Relaxed structures: Pt8SeS7

A uniaxial stress strained Pt8SeS7 along [010]. Positive strain is tensile. Indices refer to the conventional cell of the ordered crystal (P1). On the tetragonal axes of the simpler crystal in which Se and S aren't told apart, [010] is of the type <100>. The atoms and the rest of the lattice relaxed, so that the only stress is the imposed one.

Pt8SeS7 (P1), -1.6% uniaxial strain along [010], relaxed in HSE06 (VASP):
16
Lattice="-0.0039 0.0137 -6.4919 -6.3793 -0.0013 -0.0255 -0.0083 6.6608 -0.0007" pbc="T T T"
Pt -6.318 1.691 -6.486
Pt -3.221 6.643 -6.474
S -4.391 1.494 -5.214
S -4.448 5.135 -5.226
Pt -2.995 3.315 -4.837
S -1.211 1.818 -4.506
S -1.242 4.82 -4.519
Pt -4.765 0.01 -3.448
Pt -0.012 3.337 -3.25
Pt -1.623 6.638 -3.104
S -5.142 1.845 -2.017
S -5.194 4.87 -2.026
Pt -3.422 3.398 -1.7
Se -1.953 1.54 -1.279
S -1.987 5.178 -1.285
Pt -0.024 4.991 -0.006

Pt8SeS7 (P1), -1.6% uniaxial strain along [010], relaxed in PBEsol (VASP):
16
Lattice="-0.0066 0.0141 -6.467 -6.3535 0.0003 -0.028 -0.0098 6.6425 -0.0012" pbc="T T T"
Pt -6.289 1.692 -6.46
Pt -3.213 6.624 -6.448
S -4.381 1.489 -5.185
S -4.441 5.119 -5.199
Pt -3.006 3.306 -4.808
S -1.215 1.812 -4.496
S -1.247 4.804 -4.51
Pt -4.744 0.011 -3.416
Pt -0.016 3.327 -3.236
Pt -1.622 6.617 -3.117
S -5.115 1.843 -2.006
S -5.171 4.859 -2.015
Pt -3.394 3.397 -1.712
Se -1.936 1.539 -1.285
S -1.975 5.168 -1.289
Pt -0.025 4.973 -0.007

Pt8SeS7 (P1), -1.6% uniaxial strain along [010], relaxed in r2SCAN (VASP):
16
Lattice="-0.005 0.0137 -6.5184 -6.4051 -0.0005 -0.0266 -0.0091 6.6861 -0.0006" pbc="T T T"
Pt -6.343 1.699 -6.512
Pt -3.236 6.669 -6.501
S -4.41 1.501 -5.236
S -4.467 5.153 -5.25
Pt -3.016 3.328 -4.852
S -1.216 1.823 -4.525
S -1.249 4.84 -4.538
Pt -4.781 0.011 -3.456
Pt -0.013 3.349 -3.263
Pt -1.634 6.663 -3.125
S -5.163 1.852 -2.026
S -5.216 4.891 -2.034
Pt -3.431 3.414 -1.715
Se -1.959 1.549 -1.285
S -1.997 5.197 -1.29
Pt -0.025 5.008 -0.006

Pt8SeS7 (P1), -0.8% uniaxial strain along [010], relaxed in HSE06 (VASP):
16
Lattice="0.0089 0.013 -6.4693 -6.4312 -0.0014 -0.0131 -0.0082 6.6484 0.0001" pbc="T T T"
Pt -6.357 1.69 -6.451
Pt -3.233 6.631 -6.445
S -4.416 1.493 -5.191
S -4.473 5.124 -5.203
Pt -3.006 3.309 -4.819
S -1.213 1.815 -4.491
S -1.243 4.809 -4.503
Pt -4.795 0.009 -3.426
Pt -0.005 3.33 -3.238
Pt -1.632 6.625 -3.091
S -5.179 1.843 -1.997
S -5.232 4.859 -2.005
Pt -3.451 3.392 -1.682
Se -1.966 1.539 -1.267
S -2.001 5.166 -1.273
Pt -0.025 4.979 -0.006

Pt8SeS7 (P1), -0.8% uniaxial strain along [010], relaxed in PBEsol (VASP):
16
Lattice="0.0078 0.0136 -6.4414 -6.4051 0.0003 -0.0142 -0.01 6.6291 -0.0006" pbc="T T T"
Pt -6.326 1.692 -6.421
Pt -3.224 6.611 -6.415
S -4.404 1.488 -5.159
S -4.465 5.107 -5.172
Pt -3.016 3.299 -4.788
S -1.216 1.809 -4.479
S -1.248 4.793 -4.492
Pt -4.772 0.012 -3.392
Pt -0.009 3.319 -3.223
Pt -1.632 6.604 -3.102
S -5.151 1.841 -1.984
S -5.208 4.847 -1.992
Pt -3.422 3.389 -1.692
Se -1.95 1.539 -1.272
S -1.989 5.155 -1.276
Pt -0.026 4.959 -0.007

Pt8SeS7 (P1), -0.8% uniaxial strain along [010], relaxed in r2SCAN (VASP):
16
Lattice="0.0083 0.013 -6.4949 -6.4572 -0.0006 -0.0139 -0.0091 6.6726 0" pbc="T T T"
Pt -6.382 1.698 -6.476
Pt -3.248 6.655 -6.47
S -4.435 1.5 -5.212
S -4.492 5.14 -5.224
Pt -3.027 3.321 -4.833
S -1.217 1.819 -4.508
S -1.25 4.828 -4.521
Pt -4.811 0.01 -3.433
Pt -0.007 3.342 -3.25
Pt -1.643 6.649 -3.11
S -5.201 1.849 -2.005
S -5.254 4.879 -2.013
Pt -3.46 3.406 -1.696
Se -1.973 1.548 -1.273
S -2.012 5.184 -1.278
Pt -0.026 4.995 -0.006

Pt8SeS7 (P1), +0.8% uniaxial strain along [010], relaxed in HSE06 (VASP):
16
Lattice="0.0335 0.0117 -6.4243 -6.535 -0.0018 0.011 -0.0081 6.6226 0.0014" pbc="T T T"
Pt -6.436 1.687 -6.382
Pt -3.26 6.604 -6.387
S -4.523 5.099 -5.155
S -4.466 1.49 -5.146
Pt -3.029 3.295 -4.782
S -1.216 1.809 -4.459
S -1.247 4.787 -4.471
Pt -4.855 0.009 -3.383
Pt 0.007 3.316 -3.214
Pt -1.651 6.598 -3.063
S -5.254 1.837 -1.958
S -5.307 4.837 -1.966
Pt -3.508 3.377 -1.648
Se -1.994 1.538 -1.244
S -2.031 5.141 -1.25
Pt -0.025 4.954 -0.005

Pt8SeS7 (P1), +0.8% uniaxial strain along [010], relaxed in PBEsol (VASP):
16
Lattice="0.0357 0.0125 -6.3896 -6.5086 -0.0001 0.0134 -0.0097 6.6033 0.0005" pbc="T T T"
Pt -6.401 1.692 -6.342
Pt -3.247 6.584 -6.348
S -4.451 1.486 -5.107
S -4.512 5.083 -5.118
Pt -3.037 3.286 -4.747
S -1.25 4.77 -4.455
S -1.218 1.803 -4.442
Pt -4.828 0.011 -3.342
Pt 0.005 3.306 -3.196
Pt -1.652 6.577 -3.071
S -5.224 1.835 -1.939
S -5.281 4.825 -1.947
Pt -3.477 3.375 -1.651
Se -1.977 1.537 -1.245
S -2.018 5.13 -1.25
Pt -0.026 4.932 -0.006

Pt8SeS7 (P1), +0.8% uniaxial strain along [010], relaxed in r2SCAN (VASP):
16
Lattice="0.0335 0.0119 -6.4487 -6.5615 -0.0008 0.0109 -0.0091 6.6467 0.0012" pbc="T T T"
Pt -6.46 1.696 -6.405
Pt -3.275 6.629 -6.411
S -4.485 1.498 -5.165
S -4.543 5.116 -5.175
Pt -3.049 3.307 -4.795
S -1.22 1.813 -4.476
S -1.253 4.806 -4.488
Pt -4.872 0.01 -3.389
Pt 0.006 3.328 -3.226
Pt -1.662 6.622 -3.082
S -5.276 1.843 -1.966
S -5.33 4.858 -1.973
Pt -3.517 3.392 -1.661
S -2.041 5.159 -1.254
Se -2.001 1.546 -1.25
Pt -0.026 4.969 -0.005

Pt8SeS7 (P1), +1.6% uniaxial strain along [010], relaxed in HSE06 (VASP):
16
Lattice="0.045 0.0111 -6.4023 -6.5869 -0.002 0.0227 -0.0079 6.6103 0.002" pbc="T T T"
Pt -3.274 6.591 -6.358
Pt -6.476 1.686 -6.349
S -4.492 1.489 -5.124
S -4.549 5.088 -5.132
Pt -3.041 3.288 -4.764
S -1.249 4.776 -4.455
S -1.218 1.806 -4.443
Pt -4.886 0.008 -3.363
Pt 0.013 3.309 -3.203
Pt -1.661 6.585 -3.049
S -5.292 1.834 -1.94
S -5.346 4.827 -1.947
Pt -3.537 3.37 -1.631
Se -2.008 1.537 -1.232
S -2.046 5.129 -1.238
Pt -0.025 4.942 -0.004

Pt8SeS7 (P1), +1.6% uniaxial strain along [010], relaxed in PBEsol (VASP):
16
Lattice="0.0488 0.0119 -6.3644 -6.5602 -0.0002 0.0267 -0.0097 6.5911 0.0011" pbc="T T T"
Pt -6.439 1.692 -6.304
Pt -3.259 6.572 -6.316
S -4.475 1.485 -5.082
S -4.537 5.072 -5.091
Pt -3.048 3.28 -4.727
S -1.219 1.8 -4.424
S -1.252 4.76 -4.437
Pt -4.856 0.011 -3.319
Pt 0.012 3.299 -3.183
Pt -1.662 6.564 -3.056
S -5.261 1.833 -1.918
S -5.318 4.815 -1.926
Pt -3.505 3.368 -1.631
Se -1.991 1.537 -1.232
S -2.033 5.119 -1.237
Pt -0.027 4.919 -0.005

Pt8SeS7 (P1), +1.6% uniaxial strain along [010], relaxed in r2SCAN (VASP):
16
Lattice="0.0452 0.0113 -6.4264 -6.6136 -0.0008 0.0229 -0.0091 6.6342 0.0018" pbc="T T T"
Pt -6.5 1.695 -6.372
Pt -3.289 6.616 -6.382
S -4.568 5.105 -5.151
S -4.51 1.497 -5.143
Pt -3.062 3.301 -4.776
S -1.221 1.809 -4.46
S -1.255 4.795 -4.472
Pt -4.903 0.01 -3.368
Pt 0.012 3.321 -3.215
Pt -1.671 6.609 -3.069
S -5.369 4.847 -1.954
S -5.314 1.841 -1.947
Pt -3.546 3.385 -1.645
Se -2.015 1.546 -1.238
S -2.057 5.147 -1.243
Pt -0.027 4.957 -0.004

Pt8SeS7 (P1), +1.6% uniaxial strain along [010], other dimensions held, relaxed in HSE06 (VASP):
16
Lattice="0.0219 0.0124 -6.4461 -6.5869 -0.0015 -0.001 -0.0084 6.6353 0.0006" pbc="T T T"
Pt -6.5 1.695 -6.417
Pt -3.298 6.618 -6.415
S -4.513 1.495 -5.179
S -4.57 5.109 -5.188
Pt -3.058 3.301 -4.805
S -1.233 1.816 -4.472
S -1.264 4.793 -4.485
Pt -4.902 0.009 -3.411
Pt 0.001 3.323 -3.226
Pt -1.668 6.611 -3.07
S -5.301 1.845 -1.979
S -5.354 4.843 -1.987
Pt -3.543 3.383 -1.659
S -2.049 5.149 -1.252
Se -2.011 1.543 -1.245
Pt -0.025 4.96 -0.005

Pt8SeS7 (P1), +1.6% uniaxial strain along [010], other dimensions held, relaxed in PBEsol (VASP):
16
Lattice="0.0227 0.013 -6.415 -6.5602 0 0 -0.0098 6.6158 0" pbc="T T T"
Pt -6.465 1.7 -6.381
Pt -3.286 6.598 -6.381
S -4.56 5.093 -5.155
S -4.499 1.491 -5.144
Pt -3.068 3.292 -4.773
S -1.235 1.81 -4.458
S -1.268 4.776 -4.471
Pt -4.876 0.012 -3.373
Pt -0.001 3.312 -3.209
Pt -1.668 6.589 -3.08
S -5.271 1.843 -1.962
S -5.328 4.831 -1.971
Pt -3.511 3.381 -1.664
S -2.036 5.138 -1.253
Se -1.993 1.542 -1.247
Pt -0.027 4.937 -0.006

Pt8SeS7 (P1), +1.6% uniaxial strain along [010], other dimensions held, relaxed in r2SCAN (VASP):
16
Lattice="0.0215 0.0125 -6.4715 -6.6136 -0.0009 -0.0015 -0.0091 6.66 0.0006" pbc="T T T"
Pt -6.524 1.703 -6.441
Pt -3.313 6.643 -6.44
S -4.532 1.502 -5.199
S -4.589 5.127 -5.209
Pt -3.08 3.314 -4.818
S -1.236 1.82 -4.489
S -1.27 4.812 -4.503
Pt -4.92 0.011 -3.417
Pt 0 3.335 -3.238
Pt -1.677 6.635 -3.09
S -5.323 1.851 -1.987
S -5.377 4.864 -1.995
Pt -3.551 3.398 -1.674
Se -2.018 1.551 -1.251
S -2.06 5.168 -1.257
Pt -0.026 4.976 -0.005
